Relaxed structures: AgAlB4C4

A uniaxial stress strained AgAlB4C4 along [001]. Positive strain is tensile. Indices refer to the conventional cell of the ordered crystal (P2/m). The atoms and the rest of the lattice relaxed, so that the only stress is the imposed one.

AgAlB4C4 (P2/m), -1% uniaxial strain along [001], relaxed in PBE (GPAW):
{"group": "P2/m", "cell": {"a": 4.718, "b": 2.768, "c": 7.57, "beta": 103.47}, "sites": [["Ag", "1f", 0, 0.5, 0.5], ["Al", "1a", 0, 0, 0], ["B", "2m", 0.3051, 0, 0.7952], ["B", "2n", 0.2254, 0.5, 0.2314], ["C", "2m", 0.3722, 0, 0.2154], ["C", "2n", 0.132, 0.5, 0.8013]]}

AgAlB4C4 (P2/m), -0.5% uniaxial strain along [001], relaxed in PBE (GPAW):
{"group": "P2/m", "cell": {"a": 4.717, "b": 2.767, "c": 7.609, "beta": 103.91}, "sites": [["Ag", "1f", 0, 0.5, 0.5], ["Al", "1a", 0, 0, 0], ["B", "2m", 0.3034, 0, 0.7953], ["B", "2n", 0.2268, 0.5, 0.2311], ["C", "2m", 0.3737, 0, 0.2151], ["C", "2n", 0.1304, 0.5, 0.801]]}

AgAlB4C4 (P2/m), +0.5% uniaxial strain along [001], relaxed in PBE (GPAW):
{"group": "P2/m", "cell": {"a": 4.715, "b": 2.767, "c": 7.685, "beta": 104.83}, "sites": [["Ag", "1f", 0, 0.5, 0.5], ["Al", "1a", 0, 0, 0], ["B", "2m", 0.2997, 0, 0.7953], ["B", "2n", 0.2301, 0.5, 0.2305], ["C", "2m", 0.377, 0, 0.2145], ["C", "2n", 0.1269, 0.5, 0.8004]]}

AgAlB4C4 (P2/m), +1% uniaxial strain along [001], relaxed in PBE (GPAW):
{"group": "P2/m", "cell": {"a": 4.714, "b": 2.767, "c": 7.723, "beta": 105.31}, "sites": [["Ag", "1f", 0, 0.5, 0.5], ["Al", "1a", 0, 0, 0], ["B", "2m", 0.2976, 0, 0.7953], ["B", "2n", 0.232, 0.5, 0.2303], ["C", "2m", 0.3789, 0, 0.2142], ["C", "2n", 0.1249, 0.5, 0.8]]}

AgAlB4C4 (P2/m), +1% uniaxial strain along [001], other dimensions held, relaxed in PBE (GPAW):
{"group": "P2/m", "cell": {"a": 4.719, "b": 2.767, "c": 7.723, "beta": 104.51}, "sites": [["Ag", "1f", 0, 0.5, 0.5], ["Al", "1a", 0, 0, 0], ["B", "2m", 0.3014, 0, 0.7954], ["B", "2n", 0.2275, 0.5, 0.2294], ["C", "2m", 0.3746, 0, 0.2131], ["C", "2n", 0.1284, 0.5, 0.7997]]}
